Relaxed structures: TiO2

In TiO2, every Ti atom was replaced by Si, Ge or Hf. Each began in the structure of TiO2, and the atoms and the lattice relaxed within its symmetry.

TiO2 (P3121), relaxed in AM05+U (VASP):
{"group": "P3_121", "cell": {"a": 5.825, "c": 6.395}, "sites": [["O", "6c", 0.2102, 0.7837, 0.4977], ["Ti", "3a", 0, 0.4983, "2/3"]]}

TiO2 (P3121), relaxed in revPBE (SIESTA) (doubtful: this method may have relaxed the cell to another structure than the given one):
{"group": "P3_121", "cell": {"a": 5.602, "c": 6.113}, "sites": [["O", "6c", 0.1459, 0.7284, 0.4517], ["Ti", "3a", 0, 0.467, "2/3"]]}

SiO2 (P3121), relaxed in AM05+U (VASP):
{"group": "P3_121", "cell": {"a": 5.015, "c": 5.501}, "sites": [["O", "6c", 0.162, 0.7464, 0.4635], ["Si", "3a", 0, 0.4776, "2/3"]]}

SiO2 (P3121), relaxed in revPBE (SIESTA):
{"group": "P3_121", "cell": {"a": 5.022, "c": 5.499}, "sites": [["O", "6c", 0.1479, 0.7388, 0.4547], ["Si", "3a", 0, 0.4729, "2/3"]]}

GeO2 (P3121), relaxed in revPBE (SIESTA):
{"group": "P3_121", "cell": {"a": 5.095, "c": 5.847}, "sites": [["Ge", "3a", 0, 0.4558, "2/3"], ["O", "6c", 0.0887, 0.698, 0.4199]]}

HfO2 (P3121), relaxed in revPBE (SIESTA):
{"group": "P3_121", "cell": {"a": 6.168, "c": 6.798}, "sites": [["Hf", "3a", 0, 0.4965, "2/3"], ["O", "6c", 0.2059, 0.7808, 0.4949]]}

GeO2 (P6422), held on the lattice of TiO2, relaxed in AM05+U (VASP):
{"group": "P6_422", "cell": {"a": 5.825, "c": 6.395}, "sites": [["Ge", "3c", 0, 0.5, "1/3"], ["O", "6j", 0.2146, 0.4292, 0.5]]}

GeO2 (P6422), held on the lattice of TiO2, relaxed in revPBE (SIESTA):
{"group": "P6_422", "cell": {"a": 5.751, "c": 6.31}, "sites": [["Ge", "3c", 0, 0.5, "1/3"], ["O", "6j", 0.2018, 0.4035, 0.5]]}
